Relaxed structures: Ta3CN2

Films of Ta3CN2 with (010) faces were cut to different thicknesses. Each has the bulk's composition, and bare surfaces. Indices refer to the conventional cell of the ordered crystal (Amm2). On the hexagonal axes of the simpler crystal in which C and N aren't told apart, (010) is of the type {10-10}. The in-plane lattice was held at the bulk's, and all atoms relaxed.

The (010) surface of Ta3CN2 (Amm2), 9.1 Å film, relaxed in PBEsol (Quantum ESPRESSO):
12
Lattice="2.908 0 0 0 5.1638 0 0 0 21.1658" pbc="T T F"
N 0 3.633 6.5
Ta 1.454 4.896 6.923
C 0 0.589 8.267
Ta 0 2.669 8.309
Ta 1.454 0.062 9.823
N 0 3.642 10.094
N 0 1.06 11.072
Ta 1.454 2.644 11.343
Ta 0 0.087 12.857
C 0 3.171 12.899
Ta 1.454 2.314 14.243
N 0 1.051 14.665
